Crystal record: Tl2CoVF7 (Imma)

The starting structure is that of Na2MgAlF7 (Imma), with Mg replaced by Co, Al replaced by V, and Na replaced by Tl.

VASP relaxed the atoms and the lattice in PBE+U, with PBE PAW potentials (F, V_pv, Co, Tl_d), a 520 eV cutoff, Gaussian smearing of 0.05 eV, U = 3.25 eV on V d, U = 3.32 eV on Co d and 4×4×4 k-points along the computed cell's own vectors. r2SCAN was run once at that geometry, with no U, from the same starting spins. The spins are collinear and spin–orbit coupling is left out, so no moment has an orbital part. An atom's moment is the part within a sphere round it, so the atoms' moments needn't add up to the cell's. In a test, such moments on V to Ni lay typically 0.2 to 0.4 μB from measured ordered moments. In a test, a search of spin orders like the one below ended with antiparallel spins for three in four known antiferromagnets, and with parallel ones for seven in eight ferromagnets.

Computing times, on virtual CPUs of a shared Intel Xeon server
Method | k-points | Work | Runs | Total CPU time
PBE+U (VASP) | 4×4×4 | 1 cell of 22 atoms, relaxed | 5 | 22 h
r2SCAN (VASP) | 4×4×4 | 1 cell of 22 atoms, fixed geometry | 1 | 17 h
A total includes any relaxation, mostly from another method's geometry, and further runs for band edges, spin states, other properties or references, whose cells and meshes can differ.

The PBE+U formation energy is against the pure elements, each relaxed by the same method but with no U on V or Co. It includes the fitted corrections of Wang et al. (2021) that the Materials Project uses: −0.462 eV for each F, −1.700 eV for each V and −1.638 eV for each Co. In a test on known compounds, such values lay typically 0.05 eV per atom from measured enthalpies, and over 0.18 in one case of ten. It doesn't show whether the crystal is stable against other compounds.

The crystal is orthorhombic, Imma (No. 74), with a = 7.814 Å, b = 10.857 Å, c = 8.473 Å. These and the sites are of the conventional cell, and the computed one has 22 atoms.

Element | Site | Position | Spin moment in PBE+U (μB) | Spin moment in r2SCAN (μB)
F | 4e | 0, 1/4, 0.1656 | 0.05 | 0.06
F | 8h | 0, 0.0840, 0.7027 | 0.00 | 0.00
F | 16j | 0.3174, 0.1166, 0.0776 | 0.02 | 0.03
V | 4b | 0, 0, 1/2 | 1.91 | 1.87
Co | 4c | 1/4, 1/4, 1/4 | 2.81 | 2.79
Tl | 4d | 1/4, 1/4, 3/4 | 0.00 | 0.00
Tl | 4a | 0, 0, 0 | 0.00 | 0.00

Property | Method and value
Net spin moment of the 22-atom cell | PBE+U gives 10.00 μB, r2SCAN gives 10.00 μB
Formation energy | PBE+U gives −2.576 eV/atom
Volume | PBE+U gives 16.34 Å³ per atom

In PBE+U the state given has parallel spins, and a gap at the computed k-points. Its spins started with sizes of 3 μB on V and 4 μB on Co. The crystal was first relaxed from a start with parallel spins, and two other patterns of signs were then tried at that geometry. The first state is the one given. The nearest other had antiparallel spins that don't cancel, with a net moment of 6.00 μB for this cell, and lay 4 meV per atom of Co or V above it. So small a difference leaves the true order open. The relaxation kept the symmetry of the atoms and their starting spins. Any distortions of under 0.02 Å were then averaged out.